Computed properties of PdPt3 (Pmmm)

PdPt3 was built from PdNi3 (Pmmm; itself made from Ni by substitution) by replacing Ni by Pt.

Method
PBEsol: plane-wave DFT (VASP), gave the structure
PET-OMat-S: machine-learned potential, relaxed for itself

Computing times, on virtual CPUs of a shared server
Method | k-points | One run
PBEsol (VASP) | 14×10×7 | 1.9 min on 1 CPU
TPSS (VASP) | 14×10×7 | 6.4 min on 2 CPUs
PET-OMat-S | n/a | under 1 s on 1 CPU
One run is the wall time to compute the 4-atom cell from scratch, at fixed geometry with those k-points, plus any analysis of its bands, orbitals and charges, which differs between methods.

The density of states is a broadened average over interpolated bands, and can be 20% or more from the value at the Fermi level itself. The Fermi velocity is from interpolated bands, which at times puts it 10 to 20% too low.

Properties
Property | PBEsol | PET-OMat-S
Formation energy (eV/atom) | −0.023 | −0.029
Volume per atom (Å³) | 14.86 | 15.50
Bulk modulus (GPa) | n/a | 224
Density of states at E_F (states/eV per atom) | 1.80 | n/a
Mean Fermi velocity (10⁵ m/s) | 3.1 | n/a

It has no band gap in PBEsol, and the states at the Fermi level are mainly Pt d and Pd d. The force field EAM disagrees on the bulk modulus, giving 282 GPa.

Stability
At 0 K, PET-OMat-S finds no imaginary vibration in a supercell of 64 atoms.

Structure
Orthorhombic, Pmmm (No. 47), with a = 2.756 Å, b = 3.907 Å, c = 5.520 Å
Pt 2q (0, 0, 0.250), 1h (1/2, 1/2, 1/2)
Pd 1f (1/2, 1/2, 0)